Relaxed structures: CdS

Shear strain was applied to CdS between [110] and [001]. The strain is the decrease of the right angle between them, in hundredths of a radian. Only the atoms relaxed in the strained cells.

CdS (F-43m), relaxed in LDA (Quantum ESPRESSO):
{"group": "F-43m", "cell": {"a": 5.757}, "sites": [["Cd", "4a", 0, 0, 0], ["S", "4c", 0.25, 0.25, 0.25]]}

CdS (F-43m), relaxed in r2SCAN+D4 (our DFT code):
{"group": "F-43m", "cell": {"a": 5.856}, "sites": [["Cd", "4a", 0, 0, 0], ["S", "4c", 0.25, 0.25, 0.25]]}

CdS (F-43m), +0.75% shear strain between [110] and [001], relaxed in HSE06 (our DFT code):
{"group": "Cm", "cell": {"a": 7.183, "b": 4.162, "c": 4.162, "beta": 124.98}, "sites": [["Cd", "2a", 0, 0, 0.9989], ["S", "2a", 0.25, 0.5, 0.2511]]}

CdS (F-43m), +0.75% shear strain between [110] and [001], relaxed in PBEsol (our DFT code):
{"group": "Cm", "cell": {"a": 7.108, "b": 4.118, "c": 4.118, "beta": 124.98}, "sites": [["Cd", "2a", 0.5, 0.5, 0.0012], ["S", "2a", 0.25, 0, 0.7488]]}

CdS (F-43m), +0.75% shear strain between [110] and [001], relaxed in r2SCAN (our DFT code):
{"group": "Cm", "cell": {"a": 7.174, "b": 4.156, "c": 4.156, "beta": 124.98}, "sites": [["Cd", "2a", 0, 0, 0.9988], ["S", "2a", 0.25, 0.5, 0.2512]]}

CdS (F-43m), +0.75% shear strain between [110] and [001], relaxed in LDA (Quantum ESPRESSO):
{"group": "Cm", "cell": {"a": 7.026, "b": 4.071, "c": 4.071, "beta": 124.98}, "sites": [["Cd", "2a", 0, 0, 0.9988], ["S", "2a", 0.25, 0.5, 0.2512]]}

CdS (F-43m), +0.75% shear strain between [110] and [001], relaxed in r2SCAN+D4 (our DFT code):
{"group": "Cm", "cell": {"a": 7.146, "b": 4.141, "c": 4.141, "beta": 124.98}, "sites": [["Cd", "2a", 0.5, 0.5, 0.0012], ["S", "2a", 0.25, 0, 0.7488]]}

CdS (F-43m), +1.5% shear strain between [110] and [001], relaxed in HSE06 (our DFT code):
{"group": "Cm", "cell": {"a": 7.158, "b": 4.162, "c": 4.162, "beta": 124.69}, "sites": [["Cd", "2a", 0, 0, 0.9978], ["S", "2a", 0.25, 0.5, 0.2522]]}

CdS (F-43m), +1.5% shear strain between [110] and [001], relaxed in PBEsol (our DFT code):
{"group": "Cm", "cell": {"a": 7.083, "b": 4.118, "c": 4.119, "beta": 124.69}, "sites": [["Cd", "2a", 0.5, 0.5, 0.0024], ["S", "2a", 0.25, 0, 0.7477]]}

CdS (F-43m), +1.5% shear strain between [110] and [001], relaxed in LDA (Quantum ESPRESSO):
{"group": "Cm", "cell": {"a": 7.001, "b": 4.071, "c": 4.071, "beta": 124.69}, "sites": [["Cd", "2a", 0, 0, 0.9975], ["S", "2a", 0.25, 0.5, 0.2525]]}

CdS (F-43m), +1.5% shear strain between [110] and [001], relaxed in r2SCAN+D4 (our DFT code):
{"group": "Cm", "cell": {"a": 7.121, "b": 4.141, "c": 4.141, "beta": 124.69}, "sites": [["Cd", "2a", 0.5, 0.5, 0.0024], ["S", "2a", 0.25, 0, 0.7476]]}

CdS (F-43m), +2.25% shear strain between [110] and [001], relaxed in HSE06 (our DFT code):
{"group": "Cm", "cell": {"a": 7.132, "b": 4.162, "c": 4.162, "beta": 124.4}, "sites": [["Cd", "2a", 0.0001, 0, 0.9967], ["S", "2a", 0.2499, 0.5, 0.2533]]}

CdS (F-43m), +2.25% shear strain between [110] and [001], relaxed in PBEsol (our DFT code):
{"group": "Cm", "cell": {"a": 7.058, "b": 4.118, "c": 4.119, "beta": 124.4}, "sites": [["Cd", "2a", 0.5, 0.5, 0.0035], ["S", "2a", 0.25, 0, 0.7465]]}

CdS (F-43m), +2.25% shear strain between [110] and [001], relaxed in r2SCAN (our DFT code):
{"group": "Cm", "cell": {"a": 7.123, "b": 4.156, "c": 4.157, "beta": 124.4}, "sites": [["Cd", "2a", 0.0001, 0, 0.9965], ["S", "2a", 0.2499, 0.5, 0.2535]]}

CdS (F-43m), +2.25% shear strain between [110] and [001], relaxed in LDA (Quantum ESPRESSO):
{"group": "Cm", "cell": {"a": 6.976, "b": 4.071, "c": 4.071, "beta": 124.4}, "sites": [["Cd", "2a", 0, 0, 0.9963], ["S", "2a", 0.25, 0.5, 0.2537]]}

CdS (F-43m), +2.25% shear strain between [110] and [001], relaxed in r2SCAN+D4 (our DFT code):
{"group": "Cm", "cell": {"a": 7.096, "b": 4.141, "c": 4.141, "beta": 124.4}, "sites": [["Cd", "2a", 0.4999, 0.5, 0.0036], ["S", "2a", 0.2501, 0, 0.7464]]}
